Cubic Tb2Co21C6 from first principles

The starting structure is that of Lu2Ni21B6 (Fm-3m), with Lu replaced by Tb, Ni replaced by Co, and B replaced by C.

Method
VASP relaxed the atoms and the lattice in PBE, with PBE PAW potentials (C, Co, Tb_3), a 520 eV cutoff, Gaussian smearing of 0.1 eV and 5×5×5 k-points along the computed cell's own vectors. The spins are collinear and spin–orbit coupling is left out, so no moment has an orbital part. An atom's moment is the part within a sphere round it, so the atoms' moments needn't add up to the cell's. In a test, such moments on V to Ni lay typically 0.2 to 0.4 μB from measured ordered moments.

Computing times, on virtual CPUs of a shared Intel Xeon server
Method | k-points | Work | Runs | Total CPU time
PBE (VASP) | 5×5×5 | 1 cell of 29 atoms, relaxed | 2 | 92 min
A total includes any relaxation, mostly from another method's geometry, and further runs for band edges, spin states, other properties or references, whose cells and meshes can differ.

The 4f electrons of Tb are frozen in the core, as in Tb³⁺, so no computed moment includes theirs. By Hund's rules the free ion has 9 μB, from spin and orbit together, and a crystal's field can lower that. The PBE formation energy is against the pure elements, each relaxed by the same method, and has no fitted corrections. In a test on known compounds, such values lay typically 0.05 eV per atom from measured enthalpies, and over 0.18 in one case of ten.

Results
Net spin moment of the 29-atom cell, without the 4f electrons of Tb: PBE gives 19.05 μB
Formation energy: PBE gives 0.073 eV/atom
Volume: PBE gives 10.12 Å³ per atom

In PBE the state given has parallel spins, and no gap or one of under 0.1 eV. Its spins started with sizes of 2.5 μB on Co. The crystal was relaxed from a start with parallel spins. No other order was tried, so the true one is left open. The relaxation kept the symmetry of the atoms and their starting spins. Any distortions of under 0.02 Å were then averaged out.

As the formation energy is positive, the crystal is unstable against its elements in this method.

Structure
The crystal is cubic, Fm-3m (No. 225), with a = 10.548 Å. These and the sites are of the conventional cell, and the computed one has 29 atoms.

Element | Site | Position | Spin moment in PBE, without the 4f electrons of Tb (μB)
C | 24e | 0, 0, 0.2773 | −0.03
Co | 4a | 0, 0, 0 | 1.58
Co | 32f | 0.1110, 0.1110, 0.3890 | 0.36
Co | 48h | 0, 0.1666, 0.1666 | 1.29
Tb | 8c | 1/4, 1/4, 1/4 | −0.23